Relaxed structures: YSc2N3

The outermost plane of Y on both faces of a (110) film of YSc2N3 was replaced by Al, Ga or In. The film has 24 atoms in its cell. They relaxed, at the in-plane lattice that an earlier step gave it.

A (110) film of YSc2N3, about 9 Å thick ({100} on the underlying cubic axes), relaxed in PBEsol:
24
Lattice="4.6282 0 0 -2.3141 6.8908 0 0 0 19.9425" pbc="T T F"
Y 0 0 6.406
N 2.314 0 6.495
N 0 2.381 6.656
Sc 2.314 2.369 6.679
Sc 0 4.522 6.679
N 2.314 4.51 6.656
N 0 0 8.763
Y 2.314 0 8.804
Sc 0 2.322 8.831
N 2.314 2.361 8.826
N 0 4.53 8.826
Sc 2.314 4.569 8.831
Y 0 0 11.138
Sc 2.314 2.322 11.111
N 0 2.361 11.116
N 2.314 4.53 11.116
Sc 0 4.569 11.111
N 2.314 0 11.18
Sc 0 2.369 13.264
N 2.314 2.381 13.287
N 0 4.51 13.287
Sc 2.314 4.522 13.264
N 0 0 13.447
Y 2.314 0 13.536

A (110) film of YSc2N3, about 9 Å thick ({100} on the underlying cubic axes), with Al for the outermost Y, relaxed in PBEsol:
24
Lattice="4.6282 0 0 -2.3141 6.8908 0 0 0 20.1293" pbc="T T F"
N 2.314 0 6.677
N 0 2.072 6.733
Sc 2.314 2.136 6.687
Sc 0 4.755 6.687
N 2.314 4.819 6.733
Al 0 0 6.92
Sc 0 2.347 8.845
N 2.314 2.361 8.844
N 0 4.53 8.844
Sc 2.314 4.544 8.845
N 0 0 8.876
Y 2.314 0 8.954
Y 0 0 11.175
N 2.314 0 11.253
Sc 2.314 2.347 11.284
N 0 2.361 11.285
Sc 0 4.544 11.284
N 2.314 4.53 11.285
Al 2.314 0 13.21
Sc 0 2.136 13.443
N 2.314 2.072 13.397
N 0 4.819 13.397
Sc 2.314 4.755 13.443
N 0 0 13.453

A (110) film of YSc2N3, about 9 Å thick ({100} on the underlying cubic axes), with Ga for the outermost Y, relaxed in PBEsol:
24
Lattice="4.6282 0 0 -2.3141 6.8908 0 0 0 20.1293" pbc="T T F"
N 2.314 0 6.638
N 0 2.291 6.744
Sc 2.314 2.272 6.706
Sc 0 4.618 6.706
N 2.314 4.6 6.744
Ga 0 0 6.874
N 0 0 8.898
Y 2.314 0 8.907
Sc 0 2.344 8.889
N 2.314 2.362 8.882
N 0 4.529 8.882
Sc 2.314 4.547 8.889
Y 0 0 11.223
N 2.314 0 11.231
Sc 2.314 2.344 11.24
N 0 2.362 11.247
Sc 0 4.547 11.24
N 2.314 4.529 11.247
Ga 2.314 0 13.255
Sc 0 2.272 13.424
N 2.314 2.291 13.385
N 0 4.6 13.385
Sc 2.314 4.618 13.424
N 0 0 13.492

A (110) film of YSc2N3, about 9 Å thick ({100} on the underlying cubic axes), with In for the outermost Y, relaxed in PBEsol:
24
Lattice="4.6282 0 0 -2.3141 6.8908 0 0 0 20.1293" pbc="T T F"
In 0 0 6.629
N 2.314 0 6.561
Sc 2.314 2.347 6.718
N 0 2.386 6.731
Sc 0 4.544 6.718
N 2.314 4.504 6.731
N 0 0 8.937
Y 2.314 0 8.882
Sc 0 2.327 8.908
N 2.314 2.364 8.89
N 0 4.527 8.89
Sc 2.314 4.564 8.908
Y 0 0 11.247
N 2.314 0 11.192
Sc 2.314 2.327 11.221
N 0 2.364 11.239
N 2.314 4.527 11.239
Sc 0 4.564 11.221
Sc 0 2.347 13.412
N 2.314 2.386 13.399
N 0 4.504 13.399
Sc 2.314 4.544 13.412
In 2.314 0 13.501
N 0 0 13.568
